Relaxed structures: AlBN2

In AlBN2, every N atom was replaced by P or As. Each began in the structure of AlBN2, and the atoms and the lattice relaxed within its symmetry.

AlBP2 (C2/m), relaxed in rev-vdW-DF2 (VASP):
{"group": "C2/m", "cell": {"a": 11.899, "b": 3.451, "c": 6.22, "beta": 99.13}, "sites": [["Al", "4i", 0.1782, 0.5, 0.7214], ["B", "4i", 0.1379, 0, 0.2124], ["P", "4i", 0.0935, 0, 0.5001], ["P", "4i", 0.0946, 0.5, 0.0492]]}

AlBAs2 (C2/m), relaxed in rev-vdW-DF2 (VASP):
{"group": "C2/m", "cell": {"a": 12.575, "b": 3.636, "c": 6.537, "beta": 99.25}, "sites": [["Al", "4i", 0.1819, 0.5, 0.7219], ["As", "4i", 0.0992, 0, 0.504], ["As", "4i", 0.1006, 0.5, 0.048], ["B", "4i", 0.1451, 0, 0.2153]]}
